FeCo2Pt (I-4m2)

The starting structure is a calculated one from the Alexandria database (agm004290980).

Method
r2SCAN: meta-GGA DFT (our DFT code), gave the structure
HSE06: hybrid DFT (our DFT code), at the r2SCAN geometry
PBEsol: plane-wave DFT (our DFT code), relaxed for itself

Computing times, on virtual CPUs of a shared AMD EPYC server
Method | k-points | One run
r2SCAN (our DFT code) | 15×15×15 | 2.5 min on 2 CPUs
r2SCAN (VASP) | 15×15×15 | not given
PBEsol (our DFT code) | 15×15×15 | 1.9 min on 1 CPU
r2SCAN (our DFT code, second run) | 15×15×15 | 1.7 min on 1 CPU
HSE06 (our DFT code) | 14×14×14 | 98 s on 16 CPUs
HISS (our DFT code) | 14×14×14 | 91 s on 16 CPUs
PBEsol+DMFT (w2dynamics) | 10×10×10 | not given
One run is the wall time to compute the 4-atom cell from scratch, at fixed geometry with those k-points, plus any analysis of its bands, orbitals and charges, which differs between methods. DMFT's k-points and times are for primitive cells, which can have fewer atoms, and one run covers its bands and all the iterations of its loop.

r2SCAN tends to overstate a metal's moments. HSE06 tends to make a metal's bands too wide and its moments too large, so a GGA is often nearer to measurement. The density of states is a broadened average over interpolated bands, and can be 20% or more from the value at the Fermi level itself. Bulk FeCo2Pt was computed with parallel spins. At its relaxed geometry under PBEsol, the lower of two antiparallel starts ends about 75 meV per magnetic atom higher, and no other order was tried.

Structure
data_FeCo2Pt
_symmetry_space_group_name_H-M 'I-4m2'
_symmetry_Int_Tables_number 119
_cell_length_a 3.68
_cell_length_b 3.68
_cell_length_c 7.324
_cell_angle_alpha 90
_cell_angle_beta 90
_cell_angle_gamma 90
loop_
_atom_site_label
_atom_site_fract_x
_atom_site_fract_y
_atom_site_fract_z
Fe1 0 0 0
Co1 0 0 0.5
Co2 0.5 0 0.25
Pt1 0 0.5 0.25

Properties
Property | r2SCAN | HSE06 | PBEsol
Formation energy (eV/atom) | −0.154 | n/a | −0.072
Spin moment per atom (μB) | 1.78 | 1.83 | 1.58
Volume per atom (Å³) | 12.40 | n/a | 11.94
Bulk modulus (GPa) | n/a | n/a | 232
Density of states at E_F (states/eV per atom) | 0.72 | 0.49 | 0.92

It has no band gap in r2SCAN, and the states at the Fermi level are mainly Co d. It has none in HSE06 or HISS either. The machine-learned potential PET-OMat-S disagrees on the bulk modulus, giving 144 GPa. Dynamical mean-field theory (PBEsol+DMFT in w2dynamics; U = 7.3 eV and J = 0.88 eV on Co d; U = 6.6 eV and J = 0.82 eV on Fe d) describes the paramagnet at 600 K. Such results depend on U and J. The paramagnet is a bad metal, in which d electrons of Fe scatter too strongly to form quasiparticles, so it has no mass enhancement. It has unscreened d moments of up to 2.4 μB.

Stability
At 0 K, PBEsol finds no imaginary vibration at the zone centre.